Relaxed structures: BiAs

The crystal structure of BiAs was changed from R3m to wurtzite, zinc blende or NiAs type. The composition was held, and the atoms and the lattice relaxed within each structure's symmetry.

BiAs (P63mc), unstable to distortion according to a learned potential, relaxed in PBEsol (VASP):
{"group": "P6_3mc", "cell": {"a": 4.979, "c": 6.25}, "sites": [["As", "2b", "1/3", "2/3", 0.4109], ["Bi", "2b", "1/3", "2/3", 0.9651]]}

BiAs (F-43m), unstable to distortion according to a learned potential, relaxed in PBEsol (VASP):
{"group": "F-43m", "cell": {"a": 6.603}, "sites": [["As", "4d", 0.25, 0.25, 0.75], ["Bi", "4a", 0, 0, 0]]}

BiAs (P63/mmc), unstable to distortion according to a learned potential, relaxed in PBEsol (VASP):
{"group": "P6_3/mmc", "cell": {"a": 4.085, "c": 7.383}, "sites": [["As", "2c", "1/3", "2/3", 0.25], ["Bi", "2a", 0, 0, 0]]}
